Crystal record: Ta2NiSi3 (Fmmm)

Ta2NiSi3 was modelled from Zr2NiSi3 (Fmmm) by replacing Zr by Ta.

The geometry is from r2SCAN (VASP, 450 eV cutoff) under symmetry constraints. Values from PBEsol (VASP) and vdW-DF2 (VASP) follow a separate relaxation.

Computing times, on virtual CPUs of a shared Intel Xeon server
Method | k-points | One run
r2SCAN (VASP) | 7×7×7 | not given
r2SCAN (GPAW) | 7×7×7 | 22 min on 8 CPUs
PBEsol (VASP) | 7×7×7 | not given
vdW-DF2 (VASP) | 7×7×7 | not given
PBEsol+DMFT (w2dynamics) | 8×8×8 | not given
One run is the wall time to compute the 12-atom cell from scratch, at fixed geometry with those k-points, plus any analysis of its bands, orbitals and charges, which differs between methods. DMFT's k-points and times are for primitive cells, which can have fewer atoms, and one run covers its bands and all the iterations of its loop.

A machine-learned potential finds that this structure, once disturbed, distorts and gains at least 212 meV per atom. The properties listed below are for a state with no moment on Ni. vdW-DF2 is the second nonlocal van der Waals functional, made for molecules. The density of states is a broadened average over interpolated bands, and can be 20% or more from the value at the Fermi level itself.

Orthorhombic, Fmmm (No. 69), with a = 6.682 Å, b = 7.777 Å, c = 13.076 Å
Si 8i (0, 0, 0.1719), 16m (0, 0.259, 0.0866)
Ni 8i (0, 0, 0.3357)
Ta 8f (1/4, 1/4, 1/4), 8g (0.229, 0, 0)

Method | Formation energy (eV/atom) | Volume per atom (Å³) | Density of states within 0.4 eV of E_F (states/eV per atom)
r2SCAN | −0.190 | 14.16 | 0.45
PBEsol | −0.273 | 14.03 | 0.49
vdW-DF2 | 0.113 | 15.31 | 0.54

It has no band gap in r2SCAN, and the states at the Fermi level are mainly Ta d. The machine-learned potential MACE-MPA-0 has no result, as it relaxes the crystal to another structure. Dynamical mean-field theory (PBEsol+DMFT in w2dynamics; U = 8.5 eV and J = 0.93 eV on Ni d) describes the paramagnet at 600 K. Such results depend on U and J. The paramagnet is a Fermi liquid. It has a mass enhancement of 1.0 and no large unscreened d moment.